Relaxed structures from a DFT study of interstitial Cl in Te (P3121)

They can include metastable forms and reference structures, such as a clean host or a free molecule. Learned potentials proposed many of the starting structures, and made any amorphous part.

A periodic cell (ClTe54, charge -1), relaxed in r2SCAN+rVV10:
55
Lattice="-13.4167 0 0 -6.7084 -11.6192 0 -6.7084 3.8731 11.8911" pbc="T T T"
Te -9.509 -8.75 0.013
Te -13.711 -8.644 0.046
Te -11.756 -4.955 0.047
Te -2.944 -4.925 0.011
Cl -16.426 -10.073 0.846
Te -12.385 -0.055 1.939
Te -3.281 0.002 1.946
Te -7.737 -7.632 2.011
Te -16.971 -7.419 2.006
Te -14.527 -3.873 1.976
Te -5.538 -3.801 1.962
Te -7.579 -0.385 2.04
Te -12.002 -7.638 2.063
Te -9.963 -3.942 2.078
Te -13.924 -6.716 3.941
Te -16.255 -2.813 3.936
Te -9.388 0.774 3.913
Te -14.043 1.021 3.907
Te -5.026 1.026 3.919
Te -18.625 -6.404 3.972
Te -11.788 -2.868 3.991
Te -7.319 -2.809 3.97
Te -9.503 -6.654 4.059
Te -18.424 -8.709 5.809
Te -22.974 -8.878 5.947
Te -16.297 -4.929 5.933
Te -18.496 -1.09 5.939
Te -14.033 -1.067 5.938
Te -13.941 -8.824 5.953
Te -11.822 -4.93 6.047
Te -9.477 -1.152 5.965
Te -20.832 -4.946 6.071
Te -16.724 -7.709 7.837
Te -12.208 0.066 7.837
Te -21.183 -7.863 7.896
Te -14.483 -3.853 7.928
Te -18.917 -3.832 7.917
Te -16.681 -0.035 7.928
Te -7.699 0.013 7.945
Te -12.212 -7.747 7.961
Te -10.072 -3.879 8.071
Te -18.423 -6.621 9.819
Te -9.549 1.05 9.82
Te -14.005 1.074 9.836
Te -14.024 -6.72 9.863
Te -20.602 -2.769 9.925
Te -16.236 -2.787 9.89
Te -11.925 -2.597 9.851
Te -18.435 0.997 9.892
Te -22.731 -6.955 9.991
Te -11.731 2.843 11.82
Te -12.138 -4.562 11.888
Te -14.053 -1.001 11.889
Te -16.093 2.396 11.884
Te -7.406 2.743 11.858

A periodic cell (ClTe54, charge +1), relaxed in r2SCAN+rVV10:
55
Lattice="-13.4167 0 0 -6.7084 -11.6192 0 -6.7084 3.8731 11.8911" pbc="T T T"
Te -14.043 -8.806 0.009
Te -9.624 -8.745 0.023
Te -16.248 -4.925 0.01
Te -5.012 -1.038 0.017
Te -11.521 -0.428 1.339
Te -16.676 -7.663 1.992
Te -12.284 -7.724 1.993
Te -7.923 -7.639 2.033
Te -9.971 -3.992 1.96
Te -14.471 -3.869 1.996
Te -5.509 -3.876 1.962
Te -7.586 -0.016 1.983
Te -3.333 0.078 2.024
Cl -19.454 -10.401 2.904
Te -18.457 -6.623 3.925
Te -9.685 -6.507 3.902
Te -16.262 -2.805 3.926
Te -11.717 -2.823 3.885
Te -7.288 -2.837 3.918
Te -9.37 0.992 3.9
Te -14.047 -6.688 3.954
Te -5.182 1.055 3.952
Te -21.383 -10.123 4.581
Te -14.08 -8.833 5.948
Te -16.278 -4.893 5.946
Te -11.84 -4.864 5.929
Te -7.333 -4.916 5.935
Te -9.468 -1.072 5.921
Te -5.14 -1.11 5.949
Te -18.419 -8.707 5.961
Te -14.094 -0.907 5.97
Te -9.876 -8.614 6.099
Te -12.15 -0.018 7.84
Te -21.202 -7.716 7.913
Te -16.692 -7.685 7.936
Te -18.955 -3.863 7.927
Te -9.973 -3.885 7.944
Te -14.487 -3.844 7.926
Te -16.747 -0.056 7.915
Te -7.725 0.005 7.948
Te -12.341 -7.717 7.981
Te -22.938 -6.655 9.843
Te -13.913 0.973 9.821
Te -18.52 -6.671 9.859
Te -20.732 -2.824 9.883
Te -16.275 -2.803 9.865
Te -11.754 -2.789 9.89
Te -18.503 0.986 9.856
Te -9.524 1.043 9.877
Te -14.037 -6.699 9.964
Te -15.955 2.643 11.666
Te -11.769 -4.809 11.888
Te -18.544 -1.134 11.885
Te -14.025 -1.092 11.889
Te -20.563 2.76 11.865

A periodic cell (ClTe54, charge +1), relaxed in r2SCAN+rVV10:
55
Lattice="-13.4167 0 0 -6.7084 -11.6192 0 -6.7084 3.8731 11.8911" pbc="T T T"
Te -18.426 -8.798 0.009
Te -13.995 -8.771 0.013
Te -9.587 -8.807 0.04
Te -16.203 -4.955 0.029
Te -7.277 -5.049 0.009
Te -11.518 -0.427 1.346
Te -9.887 -3.999 1.936
Te -16.651 -7.711 2.002
Te -12.243 -7.707 2.002
Te -14.447 -3.877 2.003
Te -5.49 -3.908 1.974
Te -7.635 0.049 2.024
Te -3.521 0.029 1.995
Te -7.827 -7.777 2.054
Cl -13.747 0.038 2.592
Te -18.445 -6.668 3.933
Te -14.018 -6.649 3.942
Te -9.57 -6.549 3.921
Te -7.253 -2.851 3.921
Te -16.244 -2.821 3.935
Te -11.616 -2.806 3.85
Te -9.505 1.029 3.909
Te -5.216 1.064 3.988
Te -14.547 1.473 4.56
Te -14.079 -8.791 5.947
Te -20.683 -4.915 5.945
Te -11.752 -4.836 5.9
Te -9.462 -1.047 5.934
Te -18.435 -8.735 5.984
Te -16.247 -4.908 5.953
Te -18.522 -1.111 5.96
Te -14.027 -0.905 6.02
Te -9.674 -8.592 6.147
Te -16.665 -7.709 7.94
Te -12.253 -7.744 7.91
Te -18.889 -3.852 7.939
Te -14.451 -3.886 7.939
Te -9.919 -3.862 7.935
Te -16.647 -0.1 7.891
Te -12.115 -0.032 7.899
Te -7.678 0.021 7.944
Te -21.073 -7.666 7.983
Te -22.904 -6.554 9.825
Te -13.932 0.894 9.847
Te -18.417 0.989 9.822
Te -13.97 -6.793 9.93
Te -18.501 -6.671 9.867
Te -16.221 -2.851 9.888
Te -20.679 -2.803 9.881
Te -11.719 -2.849 9.92
Te -9.482 1.022 9.885
Te -20.487 2.6 11.635
Te -15.963 2.791 11.7
Te -18.48 -1.107 11.879
Te -11.863 2.79 11.89

A periodic cell (ClTe54, charge +1), relaxed in r2SCAN+rVV10:
55
Lattice="-13.4167 0 0 -6.7084 -11.6192 0 -6.7084 3.8731 11.8911" pbc="T T T"
Te -14.065 -8.817 0
Te -9.595 -8.784 0.01
Te -11.883 -5.002 0.018
Te -14.074 -1.085 0.044
Te -4.964 -0.983 0.04
Te -7.529 -4.783 0.109
Te -9.981 -0.884 0.16
Te -5.519 -3.917 1.91
Te -12.272 -7.751 1.99
Te -16.694 -7.734 2.006
Te -7.817 -7.723 1.992
Te -14.46 -3.866 2.025
Te -10.093 -3.92 2.002
Te -7.843 -0.008 1.964
Te -3.28 0.065 2.016
Te -12.373 0.063 2.103
Te -9.589 -6.692 3.943
Te -11.837 -2.884 3.945
Te -7.256 -2.927 3.903
Te -16.256 -2.83 3.947
Te -9.522 1.081 3.897
Te -5.14 1.053 3.91
Te -18.477 -6.681 3.963
Te -14.035 -6.702 3.95
Te -14.086 1.094 4.056
Te -9.319 -1.216 5.737
Te -14.051 -8.815 5.965
Te -9.65 -8.782 5.992
Te -18.449 -8.745 5.954
Te -20.754 -4.993 5.96
Te -11.848 -4.992 5.961
Te -16.269 -4.924 5.969
Te -18.448 -1.073 5.956
Te -13.882 -1.063 5.957
Te -11.559 -0.372 7.317
Te -9.966 -3.973 7.91
Te -18.946 -3.904 7.919
Te -7.577 -0.043 7.931
Te -21.33 -7.753 8.017
Te -16.674 -7.696 7.951
Te -12.296 -7.731 7.959
Te -14.498 -3.855 7.96
Te -16.795 0.047 7.972
Cl -12.61 1.039 9.261
Te -11.709 -2.81 9.835
Te -18.464 -6.667 9.884
Te -14.051 -6.705 9.927
Te -23.106 -6.548 9.864
Te -20.721 -2.863 9.876
Te -16.302 -2.813 9.888
Te -18.628 1.021 9.906
Te -9.309 1.016 9.871
Te -14.775 1.5 10.563
Te -11.831 -4.839 11.882
Te -22.903 -1.057 11.877

A periodic cell (ClTe54, charge -1), relaxed in r2SCAN+rVV10:
55
Lattice="-13.4167 0 0 -6.7084 -11.6192 0 -6.7084 3.8731 11.8911" pbc="T T T"
Te -7.238 -4.903 0.011
Te -5.117 -1.254 0.04
Te -9.392 -8.427 0.073
Te -12.622 -7.433 1.844
Te -10.095 -3.787 1.894
Te -12.216 0.057 1.947
Te -16.692 -7.709 1.98
Te -7.406 -7.472 2.011
Te -5.446 -3.906 2.035
Te -14.515 -3.767 1.962
Te -7.78 -0.027 1.961
Te -3.353 -0.419 2.096
Cl -10.224 -9.027 2.926
Te -14.221 -6.491 3.894
Te -11.787 -2.755 3.892
Te -9.521 1.036 3.913
Te -13.915 1.087 3.928
Te -18.386 -6.667 4.011
Te -9.118 -6.408 4.042
Te -7.255 -2.951 3.977
Te -16.306 -2.856 3.979
Te -5.122 0.564 4.115
Te -22.883 -8.685 5.924
Te -14.074 -8.711 5.88
Te -11.838 -4.896 5.869
Te -9.569 -1.069 5.933
Te -14.018 -1.04 5.929
Te -18.479 -8.872 6.003
Te -20.685 -5.094 6.014
Te -18.655 -1.475 6.031
Te -16.299 -4.966 6.081
Te -16.788 0.042 7.818
Te -21.156 -7.761 7.942
Te -12.355 -7.642 7.864
Te -10.02 -3.855 7.875
Te -14.36 -3.786 7.909
Te -12.222 0.038 7.922
Te -7.787 0.036 7.898
Te -16.721 -7.771 8.008
Te -18.853 -4.005 8.123
Te -22.982 -6.693 9.843
Te -20.793 -2.823 9.811
Te -18.507 1.134 9.77
Te -14.043 -6.57 9.871
Te -11.719 -2.767 9.857
Te -16.027 -2.659 9.887
Te -13.983 1.084 9.858
Te -9.546 1.092 9.863
Te -18.433 -6.737 10.004
Te -20.937 -4.898 11.836
Te -18.641 -0.953 11.798
Te -16.292 2.808 11.846
Te -11.775 -4.912 11.869
Te -9.566 -1.037 11.874
Te -7.333 2.893 11.867

A periodic cell (ClTe54, charge -1), relaxed in r2SCAN+rVV10:
55
Lattice="-13.4167 0 0 -6.7084 -11.6192 0 -6.7084 3.8731 11.8911" pbc="T T T"
Te -9.782 -9.177 0.021
Te -7.55 -5.331 0.035
Te -11.725 -4.884 0.023
Te -13.91 -0.987 0.023
Te -9.367 -1.037 0.027
Te -5.158 -8.729 0.061
Te -7.048 -0.359 1.393
Te -3.227 -0.157 1.936
Te -7.898 -7.837 1.993
Te -12.109 -7.629 1.996
Te -5.534 -4.075 1.979
Te -14.438 -3.838 1.967
Te -9.962 -3.83 2.021
Te -16.935 -7.598 2.087
Te -12.277 0.118 2.067
Cl -14.876 -10.198 2.979
Te -13.882 -6.582 3.937
Te -18.732 -6.419 3.904
Te -16.222 -2.793 3.899
Te -7.209 -2.77 3.885
Te -11.751 -2.746 3.943
Te -4.835 0.988 3.945
Te -9.54 -6.717 4.005
Te -14.145 1.111 3.962
Te -16.928 -10.03 4.62
Te -16.434 -5.071 5.935
Te -22.988 -8.86 6.036
Te -13.81 -8.674 5.996
Te -11.749 -4.887 5.975
Te -7.347 -4.792 5.976
Te -14.15 -1.248 5.971
Te -18.393 -1.089 5.975
Te -9.581 -0.86 5.993
Te -18.999 -8.859 6.109
Te -16.954 -7.746 7.917
Te -14.603 -3.943 7.904
Te -18.828 -3.737 7.941
Te -12.347 -0.149 7.938
Te -7.65 0.091 7.862
Te -12.135 -7.602 7.978
Te -9.988 -3.785 7.963
Te -16.601 0.069 7.991
Te -21.22 -7.63 8.072
Te -9.435 1.077 9.815
Te -18.537 -6.613 9.929
Te -14.041 -6.611 9.856
Te -16.279 -2.875 9.909
Te -11.83 -2.77 9.879
Te -20.601 -2.672 9.865
Te -14.036 0.917 9.926
Te -18.407 1.142 9.879
Te -22.935 -6.579 9.998
Te -11.749 2.163 11.82
Te -20.632 -4.735 11.887
Te -22.913 -1.038 11.887

A periodic cell (ClTe117, charge -1), relaxed in r2SCAN+rVV10:
118
Lattice="11.1806 11.6192 5.9455 -11.1806 11.6192 -5.9455 -6.7084 11.6192 11.8911" pbc="T T T"
Te -10.146 11.591 -3.957
Te -7.132 12.405 -2.081
Te -5.02 8.747 -1.975
Te -5.021 16.504 -2.031
Te -9.768 16.839 -1.944
Te -5.038 14.434 -0.055
Te -9.562 14.596 -0.102
Te -7.257 18.308 -0.051
Te -5.059 6.657 0.042
Te -0.678 6.851 -0.008
Te -7.209 10.573 0.015
Te -2.819 10.605 -0.002
Te -0.563 14.454 0.025
Te -2.841 18.29 -0.01
Te -11.911 18.423 0.049
Te -0.692 22.164 0.017
Te -7.779 15.496 1.915
Te -5.482 19.315 1.933
Te -1.129 3.993 1.977
Te 3.095 4.241 2.025
Te -3.319 7.755 2.012
Te 1.095 7.869 2.004
Te -5.467 11.639 2.011
Te -1.048 11.643 2
Te 3.441 11.616 1.974
Te -12.202 15.501 1.967
Te -3.303 15.472 1.969
Te 1.204 15.468 2.026
Te -9.972 19.324 1.951
Te -1.063 19.321 1.984
Te 3.432 19.275 2.032
Te -14.497 19.386 2.023
Te -3.295 23.223 1.972
Te 3.9 8.77 3.938
Te -9.528 16.543 3.931
Te -7.281 20.384 3.902
Te -5.07 24.303 3.949
Te -2.938 4.937 4.022
Te -5.126 8.786 3.993
Te -0.698 8.876 4.006
Te 1.669 12.616 3.978
Te 6.117 12.636 3.966
Te -7.279 12.681 3.977
Te -2.84 12.672 3.992
Te -5.077 16.502 3.971
Te -0.601 16.483 3.998
Te 3.9 16.486 4
Te -11.746 20.335 3.981
Te -2.837 20.371 3.968
Te 1.639 20.386 3.975
Te -0.666 24.262 3.968
Te 1.696 10.523 5.929
Te -2.909 10.565 5.934
Te 6.126 10.562 5.934
Te -9.54 14.464 5.932
Te -7.284 18.352 5.925
Te -9.431 22.186 5.912
Te -5.042 22.227 5.922
Te -0.595 22.195 5.945
Te -7.28 10.643 5.98
Te -0.582 14.434 5.996
Te 3.916 14.403 5.978
Te -5.059 14.486 6.014
Te 8.316 14.471 5.95
Te -11.724 18.249 5.965
Te -2.838 18.313 5.955
Te 1.675 18.324 5.953
Te -13.806 21.772 5.963
Te -7.237 26.086 5.968
Te -2.853 26.089 5.961
Cl -14.191 24.788 6.868
Te -1.071 11.497 7.901
Te 3.467 11.571 7.9
Te -7.799 15.513 7.931
Te 1.266 15.472 7.911
Te -9.942 19.308 7.922
Te 3.46 19.334 7.935
Te -1.038 19.369 7.914
Te -5.521 19.465 7.886
Te -11.971 22.836 7.945
Te -7.678 23.258 7.91
Te -3.269 23.264 7.909
Te 1.208 23.252 7.89
Te -9.8 27.189 7.938
Te -5.5 11.622 8.001
Te 5.697 15.439 7.966
Te -3.378 15.552 8.037
Te -5.447 27.132 7.952
Te -7.342 12.635 9.945
Te 1.708 12.66 9.887
Te 3.903 16.518 9.925
Te -9.59 16.555 9.93
Te -0.474 16.564 9.902
Te -5.238 16.782 9.88
Te -2.805 20.421 9.88
Te 1.675 20.428 9.901
Te -7.317 20.512 9.878
Te -9.485 24.281 9.894
Te -5.04 24.299 9.89
Te -0.571 24.269 9.883
Te -2.793 28.127 9.915
Te -2.623 12.372 10.032
Te -7.222 28.162 9.953
Te -5.096 31.988 9.977
Te -0.328 14.587 11.878
Te -5.428 14.855 11.9
Te -2.896 18.366 11.895
Te 1.69 18.383 11.882
Te 6.052 18.376 11.937
Te -5.067 22.231 11.883
Te -0.586 22.202 11.869
Te -2.807 26.059 11.898
Te -5.072 29.89 11.932
Te -1.045 19.351 13.841
Te 3.456 19.392 13.89
Te 1.197 23.23 13.862
Te -1.028 27.083 13.885
Te 1.61 20.367 15.848

A periodic cell (ClTe117, charge +1), relaxed in r2SCAN+rVV10:
118
Lattice="11.1806 11.6192 5.9455 -11.1806 11.6192 -5.9455 -6.7084 11.6192 11.8911" pbc="T T T"
Te -9.179 11.26 -4.599
Cl -10.538 12.758 -2.994
Te -7.114 12.597 -2.056
Te -5.023 8.739 -2.001
Te -9.468 16.543 -1.997
Te -5.061 16.544 -1.972
Te -11.729 18.296 -0.06
Te -0.308 22.175 -0.112
Te -5.091 6.682 -0.015
Te -0.613 6.703 -0.01
Te -7.254 10.586 -0.043
Te -2.823 10.568 -0.011
Te -9.426 14.515 -0.002
Te -5.032 14.462 -0.003
Te -0.656 14.496 0.045
Te -7.237 18.325 -0.029
Te -2.847 18.379 0.046
Te 1.205 7.723 1.948
Te -9.847 19.246 1.857
Te -14.413 19.303 1.927
Te 3.547 19.268 1.929
Te 3.483 3.906 1.952
Te -1.205 4.01 2.042
Te -3.315 7.749 1.98
Te -5.495 11.604 1.966
Te -1.052 11.609 1.976
Te 3.406 11.603 1.984
Te -12.296 15.521 2.017
Te -7.641 15.47 1.953
Te -3.267 15.497 2.01
Te 1.168 15.487 2.003
Te -5.474 19.351 1.981
Te -1.032 19.395 2
Te -3.329 23.327 2.074
Te -11.638 20.241 3.848
Te -3.016 5.126 3.918
Te -0.571 8.754 3.928
Te -7.284 12.646 3.942
Te -9.518 16.453 3.911
Te -7.288 20.368 3.948
Te 1.762 20.391 3.87
Te -5.111 8.823 3.966
Te 3.898 8.79 3.953
Te 1.612 12.642 3.958
Te -2.833 12.653 3.954
Te 6.122 12.656 3.99
Te -5.06 16.517 3.994
Te -0.606 16.541 3.978
Te 3.872 16.505 3.959
Te -2.822 20.412 3.98
Te -5.206 24.314 4.007
Te -1.306 24.787 4.605
Te -13.616 22.026 5.741
Te -7.305 10.577 5.923
Te -2.803 10.564 5.905
Te 1.656 10.555 5.921
Te -9.528 14.43 5.94
Te 3.848 14.428 5.937
Te -0.593 14.461 5.939
Te -11.712 18.257 5.92
Te -7.299 18.314 5.932
Te -2.804 18.348 5.941
Te 1.65 18.391 5.891
Te -9.465 22.189 5.908
Te 6.173 10.615 6.003
Te -5.059 14.444 5.964
Te 8.326 14.49 5.972
Te -5.104 22.227 5.964
Te -7.376 26.104 5.952
Te -0.757 22.434 6.057
Te -3.202 26.317 6.131
Te -5.479 11.585 7.877
Te -0.974 11.577 7.85
Te 3.437 11.592 7.902
Te -7.754 15.487 7.921
Te 1.196 15.499 7.912
Te 5.601 15.495 7.918
Te -9.938 19.329 7.907
Te -5.511 19.351 7.904
Te -1.004 19.391 7.903
Te 3.421 19.386 7.91
Te -11.959 23.208 7.94
Te -7.722 23.24 7.916
Te -9.998 27.13 7.926
Te -3.276 15.47 7.955
Te -3.375 23.272 8.001
Te 1.156 23.294 7.964
Te -5.705 27.174 8.03
Te -2.727 12.625 9.826
Te -4.999 31.963 9.842
Te -7.219 12.64 9.868
Te 1.659 12.653 9.885
Te -9.551 16.517 9.9
Te -0.582 16.535 9.903
Te 3.817 16.549 9.9
Te -5.078 16.574 9.92
Te -7.289 20.387 9.888
Te -2.803 20.403 9.897
Te 1.634 20.413 9.902
Te -9.541 24.268 9.89
Te -2.869 28.153 9.946
Te -5.168 24.284 9.964
Te -0.618 24.28 9.96
Te -7.456 28.233 10.016
Te -5.011 14.539 11.866
Te -0.553 14.463 11.868
Te -2.797 18.34 11.884
Te 1.633 18.355 11.895
Te 6.048 18.381 11.892
Te -5.086 22.178 11.904
Te -0.594 22.196 11.916
Te -2.855 26.072 11.912
Te -5.034 29.932 11.879
Te -1.023 19.369 13.871
Te 3.385 19.396 13.907
Te 1.191 23.231 13.894
Te -1.038 27.086 13.871
Te 1.622 20.462 15.905

A periodic cell (ClTe54, charge -1), relaxed in r2SCAN+rVV10:
55
Lattice="-13.4167 0 0 -6.7084 -11.6192 0 -6.7084 3.8731 11.8911" pbc="T T T"
Te -7.256 -4.907 0.007
Te -14.053 -9.092 0.051
Te -11.349 -4.793 0.107
Te -9.416 -1.136 0.063
Te -5.109 -1.022 0.056
Te -14.704 -3.887 1.82
Te -16.78 -7.71 1.912
Te -12.291 0.025 1.918
Te -12.227 -7.8 1.952
Te -7.74 -7.716 1.958
Te -5.435 -3.824 2.008
Te -3.213 0.064 2
Te -9.611 -3.858 2.072
Te -7.698 0.002 2.16
Te -11.712 -2.928 3.793
Te -14.022 -6.771 3.864
Te -18.513 -6.662 3.883
Te -9.495 -6.712 3.924
Te -16.26 -2.861 3.881
Te -13.998 1.044 3.916
Te -9.628 1.115 3.904
Te -4.947 1.051 4.022
Te -7.172 -2.721 4.066
Te -18.56 -8.792 5.911
Te -14.099 -8.804 5.92
Te -20.711 -4.975 5.922
Te -16.293 -4.965 5.881
Te -11.785 -4.942 5.852
Te -14.044 -1.136 5.866
Te -9.747 -0.974 5.885
Te -22.938 -8.839 5.955
Te -18.431 -0.974 6.067
Te -14.501 -3.843 7.832
Te -21.141 -7.749 7.938
Te -16.766 -7.709 7.895
Te -12.308 -7.702 7.895
Te -18.943 -3.989 7.936
Te -10.023 -3.907 7.861
Te -12.256 0.012 7.869
Te -8.108 0.016 7.915
Te -16.449 0.071 7.933
Te -14.067 -6.588 9.816
Te -11.843 -2.878 9.778
Te -9.926 1.171 9.789
Te -22.908 -6.791 9.91
Te -18.494 -6.697 9.908
Te -20.698 -3.211 9.933
Te -16.198 -2.752 9.86
Te -13.931 1.085 9.897
Te -17.968 1.23 9.978
Cl -20.573 -0.257 10.731
Te -11.848 -4.941 11.826
Te -7.403 2.949 11.817
Te -16.253 -4.876 11.859
Te -9.996 -0.997 11.875

A periodic cell (ClTe117, charge -1), relaxed in r2SCAN+rVV10:
118
Lattice="11.1806 11.6192 5.9455 -11.1806 11.6192 -5.9455 -6.7084 11.6192 11.8911" pbc="T T T"
Te -9.95 11.579 -3.958
Te -5.136 8.694 -2.005
Te -7.372 12.665 -1.981
Te -9.504 16.584 -1.955
Te -5.105 16.606 -1.963
Te -5.104 6.636 0.013
Te -7.357 10.568 -0.018
Te -3.32 10.584 0.006
Te -9.508 14.511 0.035
Te -5.149 14.528 0.035
Te -0.561 14.579 0.017
Te -11.748 18.367 -0.006
Te -7.29 18.39 0.042
Te -2.85 18.356 0.026
Te -0.577 22.177 0.027
Te -0.55 6.501 0.072
Te -1.356 11.595 1.881
Te 3.424 19.338 1.947
Te 3.455 3.88 2.016
Te -3.315 7.697 1.972
Te 1.206 7.73 1.987
Te -5.544 11.597 1.965
Te -12.171 15.513 2.015
Te -7.752 15.53 2.045
Te -3.296 15.511 2
Te 1.208 15.554 1.986
Te -14.489 19.315 1.965
Te -10.011 19.395 1.999
Te -5.522 19.41 2.047
Te -1.059 19.379 2.011
Te -1.017 3.816 2.096
Te 3.854 11.668 2.054
Te -3.227 23.224 2.081
Te -5.088 8.755 3.948
Te -0.597 8.795 3.924
Te 1.808 12.621 3.883
Te 1.652 20.395 3.949
Te -2.831 4.897 4.017
Te 3.95 8.834 3.989
Te -2.901 12.586 3.974
Te -7.335 12.685 3.997
Te -5.074 16.526 3.996
Te 3.868 16.526 3.995
Te -9.567 16.57 4.025
Te -0.61 16.552 3.954
Te -11.851 20.387 3.952
Te -7.304 20.42 4.044
Te -2.816 20.425 4.017
Te -0.525 24.244 4.013
Te 6.305 12.714 4.053
Te -5.028 24.234 4.077
Te 1.708 10.624 5.911
Te -0.6 14.438 5.893
Te 1.652 18.314 5.932
Te -14.075 22.162 5.923
Te -9.637 22.3 5.923
Te -2.879 10.513 5.961
Te -7.296 10.592 5.953
Te 6.191 10.611 6.015
Te -5.105 14.449 5.969
Te 3.874 14.423 5.959
Te -9.544 14.528 6.035
Te -11.782 18.338 5.959
Te -7.316 18.299 5.969
Te -2.797 18.317 5.968
Te -0.433 22.158 5.981
Te -7.338 26.037 6.012
Te -2.778 26.068 6.004
Te 8.4 14.404 6.051
Te -4.926 22.239 6.105
Te -5.489 11.611 7.937
Te -1.081 11.581 7.9
Te 3.429 11.634 7.942
Te -3.25 15.449 7.916
Te 1.162 15.501 7.874
Te -9.978 19.326 7.943
Te -1.001 19.336 7.934
Te 3.428 19.316 7.915
Te -12.294 23.231 7.912
Te -2.919 23.24 7.941
Te -10.043 27.129 7.938
Te 5.631 15.446 7.966
Te -7.717 15.514 8.007
Te -5.479 19.23 7.956
Te -8.099 23.21 8.05
Te 1.377 23.242 7.955
Te -5.542 27.116 7.955
Te -2.835 12.634 9.893
Te -7.231 12.654 9.945
Te 1.601 12.728 9.864
Te -4.986 16.474 9.93
Te 3.842 16.472 9.94
Te -0.609 16.562 9.87
Te 1.667 20.407 9.897
Te -10.012 24.345 9.913
Te -0.432 24.305 9.923
Te -4.541 24.36 9.933
Te -7.325 28.208 9.918
Te -2.805 28.163 9.928
Te -5.11 31.982 9.87
Te -9.468 16.509 10.015
Te -7.213 20.102 9.964
Te -2.726 20.456 9.963
Cl -7.218 23.105 10.868
Te -5.012 14.412 11.934
Te -0.616 14.48 11.877
Te 1.627 18.334 11.886
Te 6.081 18.287 11.879
Te -2.786 18.358 11.923
Te -0.403 22.251 11.936
Te -2.685 26.106 11.928
Te -5.091 29.935 11.87
Te -4.551 22.31 11.97
Te -0.99 19.377 13.901
Te 3.428 19.362 13.856
Te 1.381 23.288 13.935
Te -0.963 27.185 13.97
Te 1.668 20.416 15.859

A periodic cell (ClTe54, charge -1), relaxed in r2SCAN+rVV10:
55
Lattice="-13.4167 0 0 -6.7084 -11.6192 0 -6.7084 3.8731 11.8911" pbc="T T T"
Te -18.538 -8.867 0.023
Te -11.62 -5.079 0.041
Te -9.533 -1.193 0.046
Te -14.033 -8.863 0.138
Te -9.564 -8.86 0.084
Te -16.338 -5.014 0.063
Te -7.268 -4.985 0.062
Te -5.072 -1.082 0.078
Te -14.441 -3.752 1.807
Te -12.258 0.002 1.919
Te -16.729 -7.775 2.023
Te -7.741 -7.761 2.023
Te -9.906 -3.935 2.035
Te -3.231 -0.006 1.999
Te -12.32 -7.725 2.126
Te -5.494 -3.887 2.063
Te -7.828 -0.04 2.072
Te -11.806 -2.837 3.833
Te -14.161 -6.305 3.859
Te -16.219 -2.7 3.917
Te -13.953 1.098 3.909
Te -9.478 -6.758 4.018
Te -18.469 -6.694 3.976
Te -7.253 -2.877 4.028
Te -9.592 0.969 3.991
Te -4.873 0.853 4.065
Te -14.168 -8.327 5.809
Te -11.864 -4.931 5.929
Te -16.247 -4.825 5.942
Te -18.05 -1.396 5.929
Te -13.954 -1.07 5.913
Te -22.823 -8.862 6.023
Te -18.45 -8.787 5.991
Te -20.707 -4.999 6.023
Te -9.783 -1.252 5.969
Cl -5.75 1.192 6.8
Te -12.344 -7.412 7.865
Te -14.432 -3.825 7.924
Te -12.216 -0.023 7.934
Te -21.088 -7.761 8.009
Te -16.648 -7.709 7.964
Te -18.935 -3.972 8.044
Te -10.063 -3.95 7.953
Te -16.337 -0.196 8.016
Te -8.13 -0.239 8.008
Te -22.921 -6.79 9.931
Te -14.042 -6.539 9.89
Te -16.18 -2.862 9.944
Te -11.791 -2.868 9.909
Te -18.226 0.795 9.907
Te -13.944 1.027 9.933
Te -18.433 -6.734 9.965
Te -20.751 -2.933 9.968
Te -9.71 0.941 9.952
Te -7.279 2.805 11.792
